Relaxed structures: Cd2Ge2AsP3

In Cd2Ge2AsP3, every Ge atom was replaced by Si or Sn. Each began in the structure of Cd2Ge2AsP3, and the atoms and the lattice relaxed within its symmetry.

Cd2Ge2AsP3 (C2), relaxed in WC (GPAW):
{"group": "C2", "cell": {"a": 12.373, "b": 5.749, "c": 5.791, "beta": 117.47}, "sites": [["As", "2b", 0, 0.8529, 0.5], ["Cd", "4c", 0.1297, 0.1323, 0.3698], ["Ge", "4c", 0.1263, 0.6195, 0.8806], ["P", "2a", 0, 0.4013, 0], ["P", "4c", 0.2494, 0.3711, 0.78]]}

Cd2Ge2AsP3 (C2), relaxed in LDA (CP2K):
{"group": "C2", "cell": {"a": 12.249, "b": 5.697, "c": 5.742, "beta": 117.51}, "sites": [["As", "2b", 0, 0.8512, 0.5], ["Cd", "4c", 0.129, 0.1311, 0.37], ["Ge", "4c", 0.1264, 0.62, 0.8805], ["P", "2a", 0, 0.4043, 0], ["P", "4c", 0.2492, 0.3712, 0.7821]]}

Cd2Sn2AsP3 (C2), relaxed in HSE06 (our DFT code):
{"group": "C2", "cell": {"a": 13.121, "b": 5.971, "c": 6.0, "beta": 116.98}, "sites": [["As", "2b", 0, 0.8723, 0.5], ["Cd", "4c", 0.1292, 0.131, 0.3699], ["P", "2a", 0, 0.3822, 0], ["P", "4c", 0.2496, 0.3718, 0.7608], ["Sn", "4c", 0.1259, 0.6199, 0.8792]]}

Cd2Sn2AsP3 (C2), relaxed in WC (GPAW):
{"group": "C2", "cell": {"a": 13.076, "b": 5.917, "c": 5.95, "beta": 116.86}, "sites": [["As", "2b", 0, 0.8789, 0.5], ["Cd", "4c", 0.1299, 0.1312, 0.3691], ["P", "2a", 0, 0.3769, 0], ["P", "4c", 0.2495, 0.3711, 0.756], ["Sn", "4c", 0.1256, 0.6197, 0.8785]]}

Cd2Si2AsP3 (C2), held on the lattice of Cd2Ge2AsP3, relaxed in HSE06 (our DFT code):
{"group": "C2", "cell": {"a": 12.369, "b": 5.797, "c": 5.837, "beta": 117.68}, "sites": [["As", "2b", 0, 0.8328, 0.5], ["Cd", "4c", 0.1282, 0.132, 0.3705], ["P", "2a", 0, 0.4203, 0], ["P", "4c", 0.2496, 0.3721, 0.798], ["Si", "4c", 0.1273, 0.6194, 0.8826]]}

Cd2Si2AsP3 (C2), held on the lattice of Cd2Ge2AsP3, relaxed in PBEsol (our DFT code):
{"group": "C2", "cell": {"a": 12.351, "b": 5.747, "c": 5.79, "beta": 117.5}, "sites": [["As", "2b", 0, 0.8373, 0.5], ["Cd", "4c", 0.1288, 0.1323, 0.3702], ["P", "2a", 0, 0.4162, 0], ["P", "4c", 0.2495, 0.3717, 0.7941], ["Si", "4c", 0.1271, 0.6192, 0.8824]]}

Cd2Si2AsP3 (C2), held on the lattice of Cd2Ge2AsP3, relaxed in r2SCAN (our DFT code):
{"group": "C2", "cell": {"a": 12.36, "b": 5.794, "c": 5.834, "beta": 117.7}, "sites": [["As", "2b", 0, 0.8335, 0.5], ["Cd", "4c", 0.1284, 0.132, 0.3705], ["P", "2a", 0, 0.4197, 0], ["P", "4c", 0.2496, 0.372, 0.7975], ["Si", "4c", 0.1272, 0.6194, 0.8824]]}
